Relaxed structures: HfMoN2

In HfMoN2, every Mo atom was replaced by V, Cr, Ru or W. Each began in the structure of HfMoN2, and the atoms and the lattice relaxed within its symmetry.

HfVN2 (P-6m2), relaxed in PBE (Quantum ESPRESSO):
{"group": "P-6m2", "cell": {"a": 2.936, "c": 5.56}, "sites": [["Hf", "1f", "2/3", "1/3", 0.5], ["N", "2h", "1/3", "2/3", 0.2295], ["V", "1e", "2/3", "1/3", 0]]}

HfCrN2 (P-6m2), relaxed in PBE (Quantum ESPRESSO):
{"group": "P-6m2", "cell": {"a": 2.9, "c": 5.563}, "sites": [["Cr", "1e", "2/3", "1/3", 0], ["Hf", "1f", "2/3", "1/3", 0.5], ["N", "2h", "1/3", "2/3", 0.2205]]}

HfRuN2 (P-6m2), unstable to distortion according to a learned potential, relaxed in PBE (Quantum ESPRESSO):
{"group": "P-6m2", "cell": {"a": 3.03, "c": 5.614}, "sites": [["Hf", "1f", "2/3", "1/3", 0.5], ["N", "2h", "1/3", "2/3", 0.2488], ["Ru", "1e", "2/3", "1/3", 0]]}

HfCrN2 (P-6m2), held on the lattice of HfMoN2, relaxed in PBE (Quantum ESPRESSO) (doubtful):
{"group": "P-6m2", "cell": {"a": 2.958, "c": 5.829}, "sites": [["Cr", "1e", "2/3", "1/3", 0], ["Hf", "1f", "2/3", "1/3", 0.5], ["N", "2h", "1/3", "2/3", 0.218]]}
